Relaxed structures: CsK2TlCl4

Biaxial strain was applied to CsK2TlCl4 in the (010) plane. Positive strain is tensile. Indices refer to the conventional cell of the ordered crystal (P2/m). On the hexagonal axes of the simpler crystal in which Cs and Tl aren't told apart, (010) is of the type {11-20}. The atoms and the rest of the lattice relaxed, so that the only stress is the imposed one.

CsK2TlCl4 (P2/m), relaxed in PBEsol (VASP):
{"group": "P2/m", "cell": {"a": 7.853, "b": 4.535, "c": 7.919, "beta": 109.24}, "sites": [["Cl", "2m", 0.256, 0, 0.7378], ["Cl", "2n", 0.2679, 0.5, 0.2699], ["Cs", "1a", 0, 0, 0], ["K", "1f", 0, 0.5, 0.5], ["K", "1g", 0.5, 0, 0.5], ["Tl", "1e", 0.5, 0.5, 0]]}

CsK2TlCl4 (P2/m), relaxed in LDA (GPAW):
{"group": "P2/m", "cell": {"a": 7.63, "b": 4.403, "c": 7.735, "beta": 109.11}, "sites": [["Cl", "2m", 0.2558, 0, 0.7352], ["Cl", "2n", 0.2696, 0.5, 0.2731], ["Cs", "1a", 0, 0, 0], ["K", "1f", 0, 0.5, 0.5], ["K", "1g", 0.5, 0, 0.5], ["Tl", "1e", 0.5, 0.5, 0]]}

CsK2TlCl4 (P2/m), relaxed in SCAN (VASP):
{"group": "P2/m", "cell": {"a": 7.878, "b": 4.555, "c": 8.004, "beta": 109.17}, "sites": [["Cl", "2m", 0.2532, 0, 0.7348], ["Cl", "2n", 0.2709, 0.5, 0.2732], ["Cs", "1a", 0, 0, 0], ["K", "1f", 0, 0.5, 0.5], ["K", "1g", 0.5, 0, 0.5], ["Tl", "1e", 0.5, 0.5, 0]]}

CsK2TlCl4 (P2/m), +0.5% biaxial strain in the (010) plane, relaxed in r2SCAN (VASP):
{"group": "P2/m", "cell": {"a": 7.957, "b": 4.549, "c": 8.083, "beta": 109.09}, "sites": [["Cl", "2m", 0.2548, 0, 0.7352], ["Cl", "2n", 0.2684, 0.5, 0.2727], ["Cs", "1a", 0, 0, 0], ["K", "1f", 0, 0.5, 0.5], ["K", "1g", 0.5, 0, 0.5], ["Tl", "1e", 0.5, 0.5, 0]]}

CsK2TlCl4 (P2/m), +0.5% biaxial strain in the (010) plane, relaxed in PBEsol (VASP):
{"group": "P2/m", "cell": {"a": 7.892, "b": 4.514, "c": 7.958, "beta": 109.23}, "sites": [["Cl", "2m", 0.2559, 0, 0.7381], ["Cl", "2n", 0.2679, 0.5, 0.2697], ["Cs", "1a", 0, 0, 0], ["K", "1f", 0, 0.5, 0.5], ["K", "1g", 0.5, 0, 0.5], ["Tl", "1e", 0.5, 0.5, 0]]}

CsK2TlCl4 (P2/m), +0.5% biaxial strain in the (010) plane, relaxed in LDA (GPAW):
{"group": "P2/m", "cell": {"a": 7.668, "b": 4.381, "c": 7.773, "beta": 109.1}, "sites": [["Cl", "2m", 0.2557, 0, 0.7355], ["Cl", "2n", 0.2695, 0.5, 0.2729], ["Cs", "1a", 0, 0, 0], ["K", "1f", 0, 0.5, 0.5], ["K", "1g", 0.5, 0, 0.5], ["Tl", "1e", 0.5, 0.5, 0]]}

CsK2TlCl4 (P2/m), +1% biaxial strain in the (010) plane, relaxed in r2SCAN (VASP):
{"group": "P2/m", "cell": {"a": 7.997, "b": 4.528, "c": 8.123, "beta": 109.09}, "sites": [["Cl", "2m", 0.2547, 0, 0.7355], ["Cl", "2n", 0.2684, 0.5, 0.2726], ["Cs", "1a", 0, 0, 0], ["K", "1f", 0, 0.5, 0.5], ["K", "1g", 0.5, 0, 0.5], ["Tl", "1e", 0.5, 0.5, 0]]}

CsK2TlCl4 (P2/m), +1% biaxial strain in the (010) plane, relaxed in PBEsol (VASP):
{"group": "P2/m", "cell": {"a": 7.931, "b": 4.494, "c": 7.998, "beta": 109.23}, "sites": [["Cl", "2m", 0.2557, 0, 0.7384], ["Cl", "2n", 0.268, 0.5, 0.2695], ["Cs", "1a", 0, 0, 0], ["K", "1f", 0, 0.5, 0.5], ["K", "1g", 0.5, 0, 0.5], ["Tl", "1e", 0.5, 0.5, 0]]}

CsK2TlCl4 (P2/m), +1% biaxial strain in the (010) plane, relaxed in LDA (GPAW):
{"group": "P2/m", "cell": {"a": 7.706, "b": 4.36, "c": 7.812, "beta": 109.1}, "sites": [["Cl", "2m", 0.2556, 0, 0.7358], ["Cl", "2n", 0.2695, 0.5, 0.2726], ["Cs", "1a", 0, 0, 0], ["K", "1f", 0, 0.5, 0.5], ["K", "1g", 0.5, 0, 0.5], ["Tl", "1e", 0.5, 0.5, 0]]}

CsK2TlCl4 (P2/m), +1.5% biaxial strain in the (010) plane, relaxed in r2SCAN (VASP):
{"group": "P2/m", "cell": {"a": 8.036, "b": 4.508, "c": 8.163, "beta": 109.09}, "sites": [["Cl", "2m", 0.2545, 0, 0.7358], ["Cl", "2n", 0.2684, 0.5, 0.2724], ["Cs", "1a", 0, 0, 0], ["K", "1f", 0, 0.5, 0.5], ["K", "1g", 0.5, 0, 0.5], ["Tl", "1e", 0.5, 0.5, 0]]}

CsK2TlCl4 (P2/m), +1.5% biaxial strain in the (010) plane, relaxed in PBEsol (VASP):
{"group": "P2/m", "cell": {"a": 7.97, "b": 4.474, "c": 8.037, "beta": 109.23}, "sites": [["Cl", "2m", 0.2554, 0, 0.7387], ["Cl", "2n", 0.2681, 0.5, 0.2693], ["Cs", "1a", 0, 0, 0], ["K", "1f", 0, 0.5, 0.5], ["K", "1g", 0.5, 0, 0.5], ["Tl", "1e", 0.5, 0.5, 0]]}

CsK2TlCl4 (P2/m), +1.5% biaxial strain in the (010) plane, relaxed in LDA (GPAW):
{"group": "P2/m", "cell": {"a": 7.745, "b": 4.339, "c": 7.85, "beta": 109.1}, "sites": [["Cl", "2m", 0.2555, 0, 0.736], ["Cl", "2n", 0.2695, 0.5, 0.2724], ["Cs", "1a", 0, 0, 0], ["K", "1f", 0, 0.5, 0.5], ["K", "1g", 0.5, 0, 0.5], ["Tl", "1e", 0.5, 0.5, 0]]}

CsK2TlCl4 (P2/m), +1.5% biaxial strain in the (010) plane, relaxed in SCAN (VASP):
{"group": "P2/m", "cell": {"a": 7.997, "b": 4.487, "c": 8.126, "beta": 109.16}, "sites": [["Cl", "2m", 0.2542, 0, 0.7363], ["Cl", "2n", 0.2687, 0.5, 0.2734], ["Cs", "1a", 0, 0, 0], ["K", "1f", 0, 0.5, 0.5], ["K", "1g", 0.5, 0, 0.5], ["Tl", "1e", 0.5, 0.5, 0]]}

CsK2TlCl4 (P2/m), +1.5% biaxial strain in the (010) plane, other dimensions held, relaxed in r2SCAN (VASP):
{"group": "P2/m", "cell": {"a": 8.036, "b": 4.569, "c": 8.163, "beta": 109.09}, "sites": [["Cl", "2m", 0.2549, 0, 0.736], ["Cl", "2n", 0.2683, 0.5, 0.2721], ["Cs", "1a", 0, 0, 0], ["K", "1f", 0, 0.5, 0.5], ["K", "1g", 0.5, 0, 0.5], ["Tl", "1e", 0.5, 0.5, 0]]}

CsK2TlCl4 (P2/m), +1.5% biaxial strain in the (010) plane, other dimensions held, relaxed in PBEsol (VASP):
{"group": "P2/m", "cell": {"a": 7.97, "b": 4.535, "c": 8.037, "beta": 109.23}, "sites": [["Cl", "2m", 0.2559, 0, 0.739], ["Cl", "2n", 0.2678, 0.5, 0.2688], ["Cs", "1a", 0, 0, 0], ["K", "1f", 0, 0.5, 0.5], ["K", "1g", 0.5, 0, 0.5], ["Tl", "1e", 0.5, 0.5, 0]]}

CsK2TlCl4 (P2/m), +1.5% biaxial strain in the (010) plane, other dimensions held, relaxed in LDA (GPAW):
{"group": "P2/m", "cell": {"a": 7.745, "b": 4.403, "c": 7.85, "beta": 109.1}, "sites": [["Cl", "2m", 0.2559, 0, 0.7364], ["Cl", "2n", 0.2694, 0.5, 0.272], ["Cs", "1a", 0, 0, 0], ["K", "1f", 0, 0.5, 0.5], ["K", "1g", 0.5, 0, 0.5], ["Tl", "1e", 0.5, 0.5, 0]]}
